Relaxed structures from a DFT study of In on B's site in BN (P63/mmc)

They can include metastable forms and reference structures, such as a clean host or a free molecule. Learned potentials proposed many of the starting structures, and made any amorphous part.

A periodic cell (B47InN48), relaxed in r2SCAN+rVV10:
96
Lattice="3.7508 -6.4965 6.5286 -7.5016 0 6.5286 -5.001 -8.662 0" pbc="T T T"
N -3.565 -8.046 1.52
B -3.699 -9.428 1.65
N 0.001 -1.448 1.626
B -2.435 -7.241 1.675
N -2.495 -5.774 1.666
B -1.252 -5.054 1.702
B -3.744 -4.996 1.7
B -0.001 -2.884 1.68
B -1.297 -0.754 1.65
N -1.248 -3.61 1.757
N -3.744 -3.575 1.917
B -2.499 -2.886 1.876
N -2.525 -1.464 1.888
N -2.504 -11.546 4.727
N 1.244 -5.053 4.725
B -3.761 -12.267 4.765
B -2.504 -10.096 4.837
B -0.01 -5.777 4.85
N -4.999 -11.55 4.878
B -5.001 -10.104 4.908
N -8.752 -9.383 4.924
N -6.25 -9.384 4.945
N -3.75 -9.384 4.903
N -1.25 -9.385 4.879
B -8.741 -7.944 4.858
B -6.247 -7.941 4.931
B -3.753 -7.938 4.932
B -1.254 -7.939 4.913
N -7.5 -7.219 4.906
N -2.5 -7.219 4.946
N 0 -7.218 4.884
B -7.499 -5.776 4.895
N -6.252 -5.052 4.936
N -1.25 -5.053 4.93
B -6.251 -3.611 4.924
B -1.251 -3.61 4.931
B -4.993 -1.451 4.888
B -7.498 -10.107 4.953
N -5 -7.218 4.952
B -5.001 -5.777 4.952
B -2.503 -5.776 4.956
N -3.751 -5.053 4.979
B -3.749 -3.611 4.976
N -5.002 -2.887 4.959
N -2.499 -2.888 4.981
In -1.218 -13.71 6.9
N -2.701 -14.55 7.925
N -1.251 -12.048 7.993
B -3.814 -13.735 8.13
N -3.757 -12.268 8.108
B -4.999 -7.212 8.149
N -5.008 -5.772 8.14
B -3.758 -5.06 8.141
N -6.253 -12.273 8.161
B -7.494 -11.555 8.165
B -4.997 -11.55 8.155
B -2.515 -11.484 8.165
N -7.484 -10.116 8.193
N -5.001 -10.104 8.178
B -6.242 -9.386 8.175
B -3.765 -9.361 8.243
N -6.233 -7.943 8.172
N -3.758 -7.925 8.191
B -7.471 -7.219 8.228
B -2.507 -7.218 8.229
N -7.497 -5.775 8.192
N -2.519 -5.777 8.193
B -1.276 -5.052 8.223
B -6.258 -5.05 8.157
N -6.249 -3.614 8.174
N -3.74 -3.626 8.169
B -4.987 -2.913 8.205
N -9.961 -10.155 8.293
B -8.727 -9.398 8.268
N -8.688 -7.953 8.319
N -1.266 -7.932 8.332
N -0.058 -5.776 8.318
N -2.53 -10.056 8.351
B -1.258 -9.37 8.381
B -0.016 -7.22 8.358
B -7.465 -14.459 11.174
N -8.751 -13.716 11.186
B -8.754 -12.23 11.158
N -7.499 -11.545 11.248
B -5.038 -5.795 11.164
N -6.246 -13.715 11.272
B -6.243 -12.267 11.288
B -3.752 -7.95 11.309
N -5.004 -7.223 11.256
N -2.498 -7.223 11.288
N -5.002 -11.55 11.381
B -7.503 -10.097 11.358
B -5.002 -10.106 11.396
N -6.252 -9.384 11.396
N -3.752 -9.383 11.408
B -6.26 -7.944 11.363

A periodic cell (B47InN48, charge -2), relaxed in r2SCAN+rVV10:
96
Lattice="3.7508 -6.4965 6.5286 -7.5016 0 6.5286 -5.001 -8.662 0" pbc="T T T"
B -3.721 -9.375 1.639
B -0.001 -2.877 1.587
N 0.001 -1.439 1.561
B -1.275 -0.711 1.629
N -6.371 -7.981 1.667
N -3.63 -7.982 1.704
N -1.25 -3.618 1.673
B -2.506 -2.899 1.687
N -2.522 -1.47 1.655
B -1.263 -5.062 1.77
N -3.751 -3.607 1.795
B -2.46 -7.252 1.874
N -2.499 -5.775 2.012
B -3.756 -5.003 2.192
N -5.005 -5.522 2.762
B -5.002 -5.765 4.37
N -2.508 -11.549 4.729
B -3.744 -12.268 4.778
B -2.506 -10.117 4.824
B -6.235 -7.936 4.848
B -3.77 -7.938 4.829
N -5.003 -7.234 4.764
N 1.261 -5.058 4.757
B -4.999 -1.458 4.841
N -4.997 -11.555 4.881
B -7.497 -10.108 4.94
B -5 -10.107 4.89
N -8.754 -9.389 4.886
N -6.25 -9.389 4.928
N -3.752 -9.391 4.873
N -1.252 -9.388 4.867
B -8.753 -7.941 4.856
B -1.257 -7.944 4.888
N -7.507 -7.224 4.883
N -2.5 -7.222 4.884
N 0.002 -7.22 4.876
B -7.498 -5.772 4.903
B -2.504 -5.772 4.922
B 0.01 -5.775 4.879
N -6.271 -5.052 4.87
N -3.73 -5.052 4.872
B -6.257 -3.629 4.901
B -3.743 -3.63 4.932
B -1.244 -3.613 4.949
N -5 -2.897 4.889
N -1.235 -5.055 4.971
N -2.494 -2.889 4.981
In -1.237 -13.207 7.227
N -3.754 -7.955 8.04
B -4.998 -7.228 8.034
N -5.013 -5.787 8.024
B -3.762 -5.069 8.03
B -7.494 -11.569 8.117
N -7.486 -10.126 8.141
B -6.241 -9.402 8.136
N -6.235 -7.957 8.103
N -1.263 -7.956 8.123
B -2.507 -7.234 8.061
N -2.517 -5.792 8.051
B -6.261 -5.06 8.072
N -6.252 -3.617 8.083
N -3.744 -3.629 8.053
B -4.99 -2.905 8.101
N -6.245 -12.288 8.17
N -9.976 -10.138 8.176
N -4.996 -10.124 8.184
B -8.735 -9.402 8.206
B -3.751 -9.395 8.153
B -7.478 -7.231 8.2
B -0.013 -7.233 8.189
N -7.507 -5.785 8.174
B -1.275 -5.071 8.171
B -4.986 -11.57 8.287
N -2.511 -10.1 8.303
B -1.254 -9.391 8.256
N -8.696 -7.96 8.318
N -0.054 -5.794 8.28
B -3.788 -13.75 8.369
N -3.749 -12.276 8.514
B -2.497 -11.5 8.704
N -8.75 -13.745 10.987
B -7.503 -14.451 11.145
B -4.996 -5.787 11.133
N -5.003 -7.229 11.239
N -2.497 -7.232 11.243
N -6.26 -13.72 11.301
B -6.259 -12.267 11.332
N -7.495 -11.546 11.264
B -3.751 -7.95 11.303
B -8.752 -12.304 11.419
N -5.011 -11.551 11.449
B -7.505 -10.117 11.354
B -5.006 -10.11 11.429
N -6.255 -9.385 11.388
N -3.757 -9.384 11.431
B -6.253 -7.945 11.353

A periodic cell (B47InN48, charge -4), relaxed in r2SCAN+rVV10:
96
Lattice="3.7508 -6.4965 6.5286 -7.5016 0 6.5286 -5.001 -8.662 0" pbc="T T T"
B -1.278 -0.61 1.23
B -3.79 -5.033 1.385
N -0.003 -1.418 1.404
B -0.007 -2.847 1.541
B -3.731 -9.38 1.56
N -2.516 -5.775 1.575
B -1.273 -5.054 1.624
N -3.742 -3.576 1.561
N -1.25 -3.601 1.581
B -2.496 -2.854 1.595
N -2.498 -1.423 1.564
N -3.683 -8.004 1.75
B -2.517 -7.246 1.662
In -5.43 -7.105 2.687
B -5.003 -5.865 4.674
B -3.75 -12.277 4.812
N -5.003 -11.529 4.835
N -2.497 -11.542 4.829
N 0.006 -7.211 4.841
B 0.015 -5.75 4.826
N 1.237 -5.031 4.795
B -2.496 -10.11 4.915
N -1.244 -9.378 4.884
B -1.244 -7.927 4.914
B -2.505 -5.758 4.948
N -3.739 -5.05 4.926
N -1.25 -5.04 4.851
B -6.246 -3.633 4.938
B -3.749 -3.628 4.925
B -1.247 -3.598 4.866
N -4.996 -2.884 4.903
N -2.497 -2.881 4.941
B -5.002 -1.441 4.935
B -7.497 -10.103 5.042
B -4.999 -10.104 5.033
N -8.745 -9.377 5.016
N -2.496 -7.214 5.029
N -6.253 -5.051 5.031
N -3.741 -9.388 5.068
B -8.738 -7.928 5.05
B -7.484 -5.763 5.08
N -6.249 -9.397 5.195
B -3.751 -7.941 5.21
N -7.495 -7.214 5.21
B -6.226 -7.944 5.287
N -4.978 -7.245 5.428
B 2.461 -5.804 5.355
N 2.231 -5.953 6.858
N -1.248 -12.134 7.553
B -3.662 -13.799 7.719
N -3.736 -12.267 7.74
B -2.473 -11.495 7.729
B -4.957 -11.577 8.013
N -2.511 -10.065 8.035
N -6.231 -12.282 8.121
N -9.974 -10.139 8.101
B -1.247 -9.37 8.118
B 0.007 -7.211 8.111
N 0.009 -5.777 8.054
B -1.222 -5.07 8.146
B -4.99 -2.905 8.144
B -7.48 -11.57 8.18
N -7.484 -10.124 8.203
N -4.987 -10.119 8.162
B -8.74 -9.399 8.175
B -6.234 -9.399 8.224
B -3.748 -9.373 8.174
N -8.728 -7.955 8.19
N -1.253 -7.931 8.212
B -7.496 -7.225 8.228
N -7.508 -5.777 8.22
N -2.493 -5.778 8.247
B -3.748 -5.066 8.245
B -6.258 -5.047 8.221
N -6.254 -3.603 8.154
N -3.736 -3.626 8.19
N -6.244 -7.951 8.272
N -3.751 -7.934 8.289
B -5 -7.212 8.274
B -2.497 -7.218 8.259
N -5.005 -5.772 8.27
N -6.248 -9.39 11.325
B -6.229 -7.934 11.331
N -4.991 -7.246 11.321
B -8.746 -12.295 11.446
B -6.245 -12.268 11.439
N -7.49 -11.547 11.352
B -7.496 -10.11 11.357
B -4.992 -10.106 11.396
N -3.742 -9.392 11.399
B -3.758 -7.938 11.38
N -2.494 -7.216 11.445
B -7.516 -14.42 11.47
N -8.742 -13.714 11.473
N -6.237 -13.709 11.467
N -4.994 -11.547 11.483

A periodic cell (B47InN48, charge -3, atomic moments summing to 0.5 μB), relaxed in r2SCAN+rVV10:
96
Lattice="3.7508 -6.4965 6.5286 -7.5016 0 6.5286 -5.001 -8.662 0" pbc="T T T"
B -1.283 -0.676 1.169
N -0.002 -1.431 1.337
B -3.782 -5.033 1.424
B -3.718 -9.39 1.489
B -0.003 -2.86 1.521
N -2.498 -1.429 1.531
B -2.503 -7.247 1.63
N -2.511 -5.775 1.595
B -1.268 -5.055 1.638
N -3.74 -3.576 1.574
N -1.247 -3.603 1.582
B -2.494 -2.863 1.59
N -3.665 -8.014 1.656
In -5.419 -7.217 2.619
B -3.751 -12.275 4.826
N -5.005 -11.531 4.824
N -2.498 -11.542 4.839
B 0.016 -5.755 4.846
N -1.251 -5.043 4.85
B -2.498 -10.108 4.91
N -1.246 -9.379 4.883
B -1.243 -7.931 4.923
N 0.006 -7.212 4.869
B -4.996 -5.831 4.875
N 1.24 -5.033 4.851
B -6.248 -3.626 4.93
B -3.748 -3.619 4.93
B -1.248 -3.599 4.856
N -4.997 -2.887 4.908
N -2.499 -2.88 4.921
B -5.003 -1.44 4.931
B -7.497 -10.101 5.018
B -5.002 -10.102 5.009
N -8.747 -9.378 4.996
N -3.745 -9.383 5.047
B -8.742 -7.93 5.04
N -2.495 -7.214 5.037
B -2.499 -5.763 4.96
N -6.252 -5.054 5.037
N -3.74 -5.05 4.97
B -7.492 -5.771 5.067
N -6.25 -9.393 5.161
B -6.232 -7.94 5.227
B -3.747 -7.941 5.201
N -7.5 -7.214 5.198
N -4.977 -7.235 5.422
B 2.481 -5.788 5.385
N 2.257 -5.92 6.946
B -3.758 -13.758 7.612
N -1.252 -12.14 7.649
N -3.754 -12.261 7.708
B -2.478 -11.495 7.752
B -4.972 -11.562 8.002
N -2.512 -10.063 8.039
N -0.004 -5.77 8.025
N -6.235 -12.275 8.116
N -9.968 -10.143 8.069
B -1.245 -9.37 8.125
B 0.006 -7.21 8.094
B -1.237 -5.057 8.148
B -4.986 -2.905 8.138
B -7.484 -11.561 8.18
N -7.482 -10.119 8.199
N -4.987 -10.112 8.16
B -8.736 -9.396 8.159
B -6.235 -9.392 8.226
B -3.747 -9.367 8.176
N -8.718 -7.953 8.178
N -1.246 -7.928 8.214
B -7.489 -7.223 8.235
N -7.504 -5.775 8.234
B -6.255 -5.047 8.238
N -6.251 -3.604 8.153
N -3.734 -3.624 8.199
N -6.238 -7.947 8.286
N -3.747 -7.93 8.301
B -4.996 -7.21 8.295
B -2.493 -7.215 8.268
N -5.002 -5.769 8.287
N -2.493 -5.774 8.262
B -3.747 -5.062 8.263
N -6.247 -9.39 11.329
B -8.746 -12.291 11.445
B -6.247 -12.27 11.431
N -7.492 -11.547 11.354
B -7.496 -10.109 11.357
B -4.993 -10.109 11.383
N -3.742 -9.393 11.38
B -6.23 -7.935 11.361
B -3.757 -7.938 11.397
N -4.992 -7.24 11.393
N -2.495 -7.217 11.449
B -7.514 -14.422 11.481
N -8.739 -13.71 11.504
N -6.239 -13.71 11.462
N -4.994 -11.551 11.462

A periodic cell (B47InN48, charge -1, atomic moments summing to 0.6 μB), relaxed in r2SCAN+rVV10:
96
Lattice="3.7508 -6.4965 6.5286 -7.5016 0 6.5286 -5.001 -8.662 0" pbc="T T T"
N 0.002 -1.437 1.516
B -3.714 -9.39 1.588
N -3.597 -7.994 1.609
B -0.001 -2.878 1.573
B -1.28 -0.724 1.567
N -1.249 -3.615 1.668
B -2.503 -2.896 1.689
N -2.524 -1.469 1.652
B -2.441 -7.249 1.835
B -1.257 -5.058 1.76
N -3.75 -3.602 1.802
N -2.499 -5.774 1.975
B -3.743 -4.994 2.177
N -5.006 -5.55 2.68
B -5.001 -5.776 4.347
N -2.503 -11.55 4.721
N -5.001 -7.237 4.733
B -3.753 -12.273 4.79
B -2.506 -10.105 4.822
B -6.234 -7.94 4.835
B -3.768 -7.938 4.819
N -6.268 -5.055 4.813
N -3.735 -5.052 4.817
N 1.253 -5.057 4.785
N -4.995 -11.556 4.894
B -7.496 -10.111 4.942
B -5 -10.108 4.893
N -8.751 -9.39 4.901
N -6.249 -9.391 4.924
N -3.75 -9.392 4.875
N -1.252 -9.387 4.861
B -8.743 -7.945 4.862
B -1.259 -7.94 4.888
N -7.502 -7.224 4.865
N -2.501 -7.222 4.869
N 0 -7.221 4.896
B -7.496 -5.774 4.877
B -2.508 -5.773 4.895
B -0.001 -5.777 4.89
B -6.254 -3.631 4.882
B -3.745 -3.629 4.907
B -1.247 -3.614 4.949
N -5.001 -2.896 4.88
B -4.996 -1.458 4.864
N -1.242 -5.056 4.961
N -2.495 -2.891 4.976
In -1.229 -13.248 7.282
N -2.653 -14.489 8.068
B -7.493 -11.567 8.127
B -6.24 -9.399 8.147
N -6.234 -7.955 8.124
N -3.756 -7.951 8.061
N -1.267 -7.954 8.149
B -4.999 -7.225 8.06
B -2.511 -7.231 8.09
N -5.011 -5.784 8.056
N -2.522 -5.79 8.089
B -6.26 -5.057 8.089
B -3.763 -5.067 8.055
N -6.252 -3.615 8.087
N -3.743 -3.628 8.084
B -4.991 -2.907 8.107
N -6.247 -12.287 8.18
N -9.972 -10.141 8.175
N -7.484 -10.126 8.153
N -4.996 -10.122 8.188
B -8.73 -9.402 8.212
B -3.755 -9.389 8.162
B -7.471 -7.228 8.216
B -0.018 -7.234 8.202
N -7.504 -5.782 8.182
B -1.28 -5.069 8.195
B -3.804 -13.746 8.317
B -4.99 -11.565 8.276
N -2.514 -10.095 8.308
B -1.255 -9.386 8.27
N -8.688 -7.961 8.329
N -0.06 -5.794 8.297
N -3.748 -12.276 8.472
B -2.511 -11.49 8.686
N -8.751 -13.731 11.143
B -7.488 -14.454 11.228
B -8.753 -12.266 11.223
B -5.013 -5.79 11.223
N -6.253 -13.72 11.321
B -6.251 -12.273 11.34
N -7.5 -11.547 11.261
N -5.003 -7.225 11.309
N -2.499 -7.228 11.306
N -5.011 -11.553 11.448
B -7.505 -10.105 11.361
B -5.003 -10.111 11.439
N -6.255 -9.387 11.414
N -3.755 -9.386 11.44
B -3.752 -7.951 11.353
B -6.256 -7.944 11.391

A periodic cell (B47InN48, charge +1, atomic moments summing to 0.8 μB), relaxed in r2SCAN+rVV10:
96
Lattice="3.7508 -6.4965 6.5286 -7.5016 0 6.5286 -5.001 -8.662 0" pbc="T T T"
N -3.591 -7.989 1.646
N 0 -1.431 1.635
B -1.291 -0.737 1.633
B -3.719 -9.404 1.701
N -4.994 -5.606 1.709
B -1.226 -5.042 1.729
N -1.241 -3.602 1.719
B 0.007 -2.875 1.663
B -2.42 -7.225 1.773
N -2.469 -5.769 1.804
B -3.699 -5.023 1.849
N -3.743 -3.592 1.84
B -2.49 -2.885 1.793
N -2.525 -1.462 1.796
N 1.243 -5.053 4.736
B -3.763 -12.267 4.779
N -2.504 -11.545 4.755
B -8.737 -7.946 4.85
N -5 -11.551 4.882
B -7.497 -10.108 4.936
B -5.002 -10.104 4.909
B -2.506 -10.093 4.851
N -8.751 -9.385 4.901
N -6.249 -9.385 4.933
N -3.751 -9.383 4.907
N -1.251 -9.384 4.888
B -6.247 -7.941 4.929
B -3.754 -7.937 4.939
B -1.255 -7.938 4.918
N -7.5 -7.219 4.901
N -2.5 -7.219 4.95
N -0.001 -7.218 4.883
B -7.5 -5.777 4.895
B -0.013 -5.778 4.852
N -6.253 -5.052 4.926
N -1.25 -5.054 4.931
B -6.251 -3.611 4.91
B -1.252 -3.611 4.928
N -5.001 -2.888 4.93
B -4.99 -1.453 4.865
N -5.001 -7.218 4.955
B -5.002 -5.778 4.952
B -2.502 -5.776 4.956
N -3.751 -5.054 4.966
B -3.748 -3.611 4.96
N -2.499 -2.888 4.96
In -1.193 -13.692 6.904
N -2.68 -14.515 7.928
B -3.823 -13.743 8.15
N -6.233 -7.942 8.148
B -4.997 -7.216 8.128
N -5.004 -5.772 8.132
B -3.759 -5.058 8.133
B -6.249 -5.045 8.148
N -6.262 -12.278 8.159
N -3.774 -12.28 8.198
B -7.501 -11.552 8.153
B -5.016 -11.551 8.173
N -7.492 -10.113 8.171
N -5.007 -10.109 8.159
B -8.73 -9.39 8.242
B -6.249 -9.384 8.153
B -3.771 -9.375 8.188
N -3.756 -7.938 8.151
B -7.464 -7.214 8.21
B -2.509 -7.226 8.188
N -7.487 -5.77 8.187
N -2.521 -5.784 8.179
B -1.282 -5.058 8.206
N -6.247 -3.604 8.164
N -3.746 -3.619 8.163
B -4.991 -2.898 8.188
B -2.555 -11.525 8.29
N -9.974 -10.129 8.266
N -2.523 -10.088 8.283
B -1.259 -9.385 8.306
N -1.267 -7.952 8.258
N -8.689 -7.945 8.296
B -0.022 -7.23 8.285
N -0.061 -5.788 8.274
B -7.459 -14.464 11.177
N -8.751 -13.715 11.223
B -8.755 -12.223 11.176
B -5.046 -5.799 11.179
N -6.246 -13.716 11.28
B -6.241 -12.267 11.301
N -7.501 -11.546 11.278
B -3.753 -7.951 11.3
N -5.004 -7.223 11.255
N -2.497 -7.224 11.279
N -5.003 -11.55 11.387
B -7.503 -10.094 11.367
B -5.003 -10.106 11.391
N -6.253 -9.383 11.392
N -3.753 -9.383 11.392
B -6.262 -7.944 11.356

A periodic cell (B47InN48, charge -1, atomic moments summing to 0.6 μB), relaxed in r2SCAN+rVV10:
96
Lattice="3.7508 -6.4965 6.5286 -7.5016 0 6.5286 -5.001 -8.662 0" pbc="T T T"
In -4.655 -7.139 0.679
B -1.29 -0.708 1.602
B -0.013 -2.855 1.703
N -0.001 -1.416 1.728
B -1.272 -5.039 1.838
N -1.262 -3.589 1.775
B -2.512 -2.857 1.847
N -2.529 -1.434 1.782
B -3.711 -9.386 1.942
N -3.756 -3.552 1.933
N -5.029 -5.623 2.035
B -2.464 -7.247 2.112
N -2.502 -5.759 2.052
B -3.778 -4.992 2.054
N -3.627 -8.029 2.303
N 1.235 -5.04 4.745
B -3.765 -12.259 4.809
N -2.51 -11.538 4.776
B -8.759 -7.924 4.79
N -5.009 -11.537 4.917
B -7.511 -10.089 4.929
B -2.512 -10.094 4.913
N -8.764 -9.366 4.871
N -6.261 -9.369 4.944
N -1.259 -9.374 4.929
B -6.256 -7.923 4.939
N -7.511 -7.204 4.872
N -0.007 -7.205 4.922
B -7.51 -5.761 4.881
B -0.011 -5.761 4.893
B -6.263 -3.595 4.928
N -5.014 -2.868 4.947
B -5.013 -1.427 4.854
B -5.009 -10.092 4.955
N -3.758 -9.378 5.002
B -3.763 -7.927 4.979
B -1.26 -7.928 4.98
N -5.012 -7.204 5.017
N -2.505 -7.205 5.038
B -5.012 -5.765 4.977
B -2.51 -5.762 5.017
N -6.265 -5.036 4.962
N -3.76 -5.037 5.018
N -1.256 -5.038 4.987
B -3.762 -3.594 4.983
B -1.26 -3.595 4.96
N -2.51 -2.871 4.974
N -2.656 -14.518 7.78
B -3.779 -13.721 8.027
N -6.259 -12.253 8.077
N -3.751 -12.252 8.105
B -7.505 -11.534 8.079
B -4.995 -11.537 8.101
N -7.5 -10.093 8.122
N -5.01 -10.086 8.127
B -6.254 -9.367 8.12
N -6.252 -7.922 8.123
N -3.77 -7.906 8.128
B -5.014 -7.191 8.095
B -2.516 -7.196 8.144
N -5.023 -5.75 8.078
N -2.523 -5.756 8.097
B -6.274 -5.03 8.141
B -3.768 -5.038 8.072
B -1.274 -5.035 8.122
N -3.754 -3.6 8.065
B -5.002 -2.884 8.141
B -3.769 -9.345 8.17
N -1.273 -7.914 8.228
B -7.496 -7.201 8.226
B -0.021 -7.198 8.235
N -7.516 -5.756 8.227
N -0.046 -5.757 8.178
N -6.264 -3.591 8.163
B -2.505 -11.496 8.326
N -9.98 -10.125 8.263
N -2.534 -10.045 8.289
B -8.745 -9.375 8.254
B -1.267 -9.352 8.334
N -8.715 -7.933 8.364
N -8.78 -13.702 10.985
B -8.769 -12.252 11.145
B -5.028 -5.766 11.14
B -7.512 -14.421 11.15
N -6.256 -13.699 11.178
B -6.258 -12.256 11.23
N -7.514 -11.535 11.216
N -5.015 -7.206 11.244
B -3.764 -7.927 11.294
N -2.513 -7.202 11.26
N -5.013 -11.535 11.351
B -7.515 -10.094 11.361
B -5.013 -10.092 11.38
N -6.263 -9.372 11.388
N -3.763 -9.367 11.399
B -6.263 -7.927 11.372

A periodic cell (B99InN100), relaxed in r2SCAN+rVV10:
200
Lattice="12.5026 0 0 6.2513 10.8276 0 0 0 13.0573" pbc="T T T"
In 12.566 1.425 0.334
N 11.028 0.586 1.258
N 12.508 3.13 1.338
N 1.415 0.627 1.548
B 9.939 1.417 1.545
N 9.997 2.888 1.541
N 2.505 2.895 1.625
B 11.242 3.672 1.57
B 13.763 3.679 1.617
N 6.246 9.378 1.595
B 17.445 10.062 1.575
B 2.554 1.427 1.681
N 5.005 2.89 1.71
N 7.497 2.89 1.692
B 3.75 3.61 1.693
B 6.251 3.612 1.688
B 8.754 3.607 1.652
N 3.754 5.056 1.721
N 6.251 5.054 1.659
N 8.747 5.054 1.693
B 5.002 5.774 1.697
B 7.499 5.774 1.686
N 4.999 7.214 1.711
N 7.5 7.214 1.704
B 6.248 7.941 1.677
B 7.542 10.068 1.666
N 3.796 0.717 1.819
N 6.252 0.721 1.773
N 8.707 0.717 1.806
B 5.018 1.445 1.772
B 7.486 1.447 1.767
N 11.232 5.093 1.803
N 13.769 5.101 1.832
B 9.991 5.787 1.764
B 12.499 5.792 1.814
B 15.013 5.791 1.793
N 10.002 7.218 1.771
N 12.5 7.23 1.794
N 14.999 7.221 1.796
B 8.758 7.924 1.766
B 11.251 7.941 1.785
B 13.749 7.943 1.799
B 16.244 7.924 1.791
N 8.777 9.346 1.811
N 16.222 9.347 1.825
N 11.258 9.38 1.784
N 13.741 9.381 1.796
B 10.013 10.098 1.81
B 12.5 10.106 1.787
B 14.986 10.098 1.813
B 1.249 0.723 4.873
B 3.75 0.723 4.921
B 6.252 0.723 4.943
B 8.753 0.723 4.914
B 11.254 0.723 4.873
N 2.5 1.444 4.899
N 5.001 1.445 4.94
N 7.502 1.445 4.934
N 10.002 1.444 4.89
N 12.502 1.444 4.872
B 2.5 2.888 4.898
B 5.001 2.888 4.925
B 7.502 2.888 4.917
B 10.003 2.887 4.887
B 12.503 2.887 4.874
N 3.751 3.61 4.921
N 6.252 3.61 4.927
N 8.752 3.61 4.908
N 11.253 3.609 4.89
N 13.753 3.609 4.899
B 3.751 5.053 4.928
B 6.252 5.053 4.922
B 8.752 5.053 4.917
B 11.253 5.053 4.915
B 13.753 5.053 4.921
N 5.001 5.775 4.931
N 7.502 5.775 4.925
N 10.002 5.775 4.934
N 12.503 5.775 4.942
N 15.004 5.775 4.944
B 5.001 7.219 4.925
B 7.501 7.219 4.921
B 10.002 7.219 4.943
B 15.004 7.219 4.949
N 6.251 7.941 4.916
N 8.752 7.94 4.938
N 16.254 7.94 4.942
B 6.251 9.385 4.894
B 8.751 9.385 4.919
B 16.254 9.385 4.918
N 7.501 10.106 4.896
N 10.002 10.106 4.942
N 15.003 10.106 4.94
N 17.504 10.107 4.894
B 12.503 7.218 4.956
N 11.252 7.941 4.961
N 13.753 7.941 4.965
B 11.252 9.385 4.955
B 13.754 9.385 4.955
N 12.503 10.107 4.961
N 1.25 0.722 8.088
N 3.751 0.722 8.123
N 8.751 0.722 8.118
N 11.252 0.722 8.083
B 2.503 1.445 8.093
B 5.001 1.444 8.137
B 7.5 1.444 8.134
B 9.999 1.445 8.088
B 12.502 1.444 8.063
N 2.501 2.888 8.103
N 5.001 2.888 8.145
N 7.501 2.888 8.141
N 10.001 2.888 8.095
N 12.502 2.888 8.085
B 3.752 3.61 8.127
B 6.251 3.61 8.147
B 8.75 3.61 8.122
B 11.25 3.611 8.089
B 13.754 3.611 8.093
N 3.75 5.053 8.145
N 8.751 5.053 8.14
N 11.252 5.053 8.12
N 13.752 5.053 8.123
B 5.001 5.775 8.149
B 7.501 5.775 8.146
B 10.001 5.775 8.134
B 12.502 5.776 8.129
B 15.003 5.775 8.138
N 5.001 7.218 8.144
N 7.501 7.218 8.142
B 6.251 7.939 8.125
B 8.751 7.939 8.135
B 16.253 7.939 8.137
N 6.251 9.383 8.1
N 8.751 9.384 8.122
N 16.253 9.384 8.121
B 7.502 10.103 8.092
B 10.002 10.105 8.13
B 15.002 10.106 8.128
B 17.502 10.103 8.091
N 6.251 0.722 8.152
N 6.251 5.053 8.157
N 10.002 7.218 8.151
N 12.502 7.219 8.159
N 15.003 7.218 8.154
B 11.252 7.94 8.154
B 13.752 7.94 8.155
N 11.252 9.384 8.159
N 13.752 9.384 8.158
B 12.502 10.106 8.154
B 1.285 0.701 11.106
B 11.213 0.701 11.108
N 12.502 1.443 11.126
B 12.5 2.93 11.108
N 2.506 1.443 11.209
N 9.993 1.443 11.191
B 2.507 2.894 11.249
B 9.992 2.892 11.24
N 11.247 3.616 11.196
N 13.754 3.616 11.201
B 6.248 9.374 11.246
N 7.503 10.1 11.207
N 17.498 10.099 11.194
B 3.759 0.718 11.346
B 8.742 0.719 11.335
B 11.249 5.062 11.338
B 13.752 5.063 11.343
B 8.758 9.377 11.345
B 16.244 9.378 11.339
B 6.25 0.721 11.447
N 4.999 1.443 11.417
N 7.5 1.443 11.41
B 5 2.888 11.412
B 7.499 2.888 11.405
N 3.747 3.609 11.365
N 6.249 3.609 11.436
N 8.751 3.609 11.354
B 3.749 5.054 11.414
B 6.249 5.053 11.441
B 8.749 5.054 11.405
N 4.998 5.775 11.439
N 7.5 5.775 11.435
N 10.001 5.775 11.411
N 12.5 5.775 11.39
N 15 5.775 11.419
B 4.998 7.218 11.412
B 7.5 7.218 11.41
B 10.002 7.219 11.447
N 6.249 7.941 11.362
N 8.75 7.941 11.415
N 16.251 7.941 11.417
N 10 10.106 11.393
N 15.001 10.106 11.387
B 12.501 7.22 11.462
B 15 7.22 11.451
N 11.25 7.94 11.473
N 13.751 7.94 11.475
B 11.252 9.383 11.463
B 13.75 9.383 11.461
N 12.501 10.106 11.473
